Computed properties of Ta3Ir4Al (P4/mmm)

Ta3Ir4Al was built from Ta3Ru4Al (P4/mmm) by replacing Ru by Ir.

How was it computed?
r2SCAN: meta-GGA DFT (VASP), gave the structure
HSE06: hybrid DFT (VASP), at the r2SCAN geometry
PBEsol: plane-wave DFT (VASP), relaxed for itself
PBEsol+SOC: plane-wave DFT (VASP), at the r2SCAN geometry

Computing times, on virtual CPUs of a shared Intel Xeon server
Method | k-points | One run
r2SCAN (VASP) | 13×13×3 | not given
r2SCAN (GPAW) | 13×13×3 | 1.9 min on 6 CPUs
PBEsol (VASP) | 13×13×3 | not given
PBEsol+SOC (VASP) | 13×13×3 | not given
HSE06 (VASP) | 10×10×2 | not given
N12-SX (VASP) | 10×10×2 | not given
One run is the wall time to compute the 8-atom cell from scratch, at fixed geometry with those k-points, plus any analysis of its bands, orbitals and charges, which differs between methods. HSE06 (VASP) takes its exact exchange from every second k-point along each axis. N12-SX (VASP) takes its exact exchange from every second k-point along each axis.

HSE06 tends to make a metal's bands too wide and its moments too large, so a GGA is often nearer to measurement. The density of states is a broadened average over interpolated bands, and can be 20% or more from the value at the Fermi level itself.

Where are the atoms?
The crystal is tetragonal (P4/mmm). Its primitive cell in extended XYZ format, in Å:
8
Lattice="2.8854 0 0 0 2.8854 0 0 0 14.6796" pbc="T T T"
Al 0 0 7.34
Ir 1.443 1.443 1.906
Ir 1.443 1.443 12.773
Ir 1.443 1.443 5.752
Ir 1.443 1.443 8.928
Ta 0 0 0
Ta 0 0 3.847
Ta 0 0 10.832

What is known of its stability?
At 0 K, the machine-learned potential MACE-MPA-0 finds no imaginary vibration in a supercell of 32 atoms.

What does the calculation predict?
Formation energy (eV/atom): r2SCAN gives −0.783, PBEsol gives −0.708
Volume per atom (Å³): r2SCAN gives 15.28, PBEsol gives 15.07
Density of states at E_F (states/eV per atom): r2SCAN gives 0.57, HSE06 gives 0.44, PBEsol gives 0.59, PBEsol+SOC gives 0.63

It has no band gap in r2SCAN, and the states at the Fermi level are mainly Ta d and Ir d. It has none in HSE06 or N12-SX either.